Crystal record: Fe2Co2SbAs (F-43m)

The starting structure is that of MnCoSb (F-43m), with Mn replaced by Fe, and the Sb on one of its sites replaced by As.

VASP relaxed the atoms and the lattice in PBE, with PBE PAW potentials (Fe_pv, Co, As, Sb), a 520 eV cutoff, Gaussian smearing of 0.1 eV and 4×4×4 k-points along the computed cell's own vectors. The spins are collinear and spin–orbit coupling is left out, so no moment has an orbital part. An atom's moment is the part within a sphere round it, so the atoms' moments needn't add up to the cell's. In a test, such moments on V to Ni lay typically 0.2 to 0.4 μB from measured ordered moments.

Computing times, on virtual CPUs of a shared server
Method | k-points | Work | Runs | Total CPU time
PBE (VASP) | 4×4×4 | 1 cell of 24 atoms, relaxed | 2 | 52 min
A total includes any relaxation, mostly from another method's geometry, and further runs for band edges, spin states, other properties or references, whose cells and meshes can differ.

The PBE formation energy is against the pure elements, each relaxed by the same method, and has no fitted corrections. In a test on known compounds, such values lay typically 0.05 eV per atom from measured enthalpies, and over 0.18 in one case of ten. It doesn't show whether the crystal is stable against other compounds.

Property | Method and value
Net spin moment of the 24-atom cell | PBE gives 30.61 μB
Formation energy | PBE gives −0.026 eV/atom
Volume | PBE gives 14.86 Å³ per atom

In PBE the state given has parallel spins, and no gap or one of under 0.1 eV. Its spins started with sizes of 3 μB on Fe and 2.5 μB on Co. The crystal was relaxed from a start with parallel spins. No other order was tried, so the true one is left open. The relaxation kept the symmetry of the atoms and their starting spins. Any distortions of under 0.02 Å were then averaged out.

The crystal is cubic, F-43m (No. 216), with a = 11.258 Å. These and the sites are of the conventional cell, and the computed one has 24 atoms.

Element | Site | Position | Spin moment in PBE (μB)
Fe | 16e | 0.1229, 0.1229, 0.3771 | 2.89
Fe | 16e | 0.1329, 0.1329, 0.8671 | 2.60
Co | 4c | 1/4, 1/4, 1/4 | 1.37
Co | 4b | 0, 0, 1/2 | 0.79
Co | 24g | 0.0014, 1/4, 3/4 | 1.08
As | 16e | 0.1246, 0.1246, 0.6246 | −0.02
Sb | 16e | 0.1097, 0.1097, 0.1097 | −0.02